Trigonal Cd3Hg2Zn2S7 from first principles

The starting structure is that of CdS (F-43m), with 2/7 of the Cd replaced by Zn and 2/7 of the Cd replaced by Hg in one ordered arrangement.

How was it computed?
We optimised the atoms and lattice with plane-wave r2SCAN in our DFT code, keeping the symmetry. For comparison we relaxed it with PBEsol (our DFT code) and the machine-learned potential PET-OMat-S.

Computing times, on virtual CPUs of a shared AMD EPYC server
Method | k-points | One run
r2SCAN (our DFT code) | 7×7×7 | 2.7 min on 2 CPUs
r2SCAN (VASP) | 7×7×7 | not given
PBEsol (our DFT code) | 7×7×7 | 3.5 min on 2 CPUs
r2SCAN+rVV10 (our DFT code) | 7×7×7 | 90 s on 2 CPUs
DD-RSH-CAM (our DFT code) | 4×4×4 | 2.2 min on 4 CPUs
HSE06 (our DFT code) | 3×3×3 | 96 s on 2 CPUs
HSE06 (VASP) | 4×4×4 | not given
PET-OMat-S | n/a | under 1 s on 1 CPU
One run is the wall time to compute the 14-atom cell from scratch, at fixed geometry with those k-points, plus any analysis of its bands, orbitals and charges, which differs between methods. One run of DD-RSH-CAM (our DFT code) leaves out the run for its permittivity. Semilocal runs correct the energies, forces and stresses of HSE06 (our DFT code) for a coarse k-mesh, and a single run's time leaves them out.

The formation energy's elemental references include the S8 molecule.

Where are the atoms?
The crystal is trigonal (R3m). Its primitive cell in POSCAR format:
Cd3Hg2Zn2S7
1.0
-4.0516 0 0
2.0258 -3.5088 0
0 -2.3392 23.4734
S Zn Cd Hg
7 2 3 2
Direct
0.0355 0.071 0.8935
0.7446 0.4892 0.7662
0.4604 0.9208 0.6188
0.1772 0.3544 0.4684
0.8941 0.7882 0.3177
0.61 0.2199 0.1701
0.3261 0.6523 0.0216
0.0024 0.0048 0.9928
0.7116 0.4233 0.8651
0.4245 0.849 0.7264
0.574 0.1481 0.2779
0.2901 0.5802 0.1297
0.1413 0.2826 0.5761
0.8581 0.7162 0.4258

Zn has 4 S at 2.32 to 2.44 Å; Cd has 4 S at 2.52 to 2.54 Å; Hg has 4 S at 2.53 to 2.55 Å.

What does the calculation predict?
Formation energy (eV/atom): r2SCAN gives −0.673, PBEsol gives −0.542, PET-OMat-S gives −0.518
Bulk modulus (GPa): PBEsol gives 64, PET-OMat-S gives 54
Shear modulus (GPa): PBEsol gives 20, PET-OMat-S gives 19

What is known of its stability?
At 0 K, PBEsol finds no imaginary vibration at the zone centre.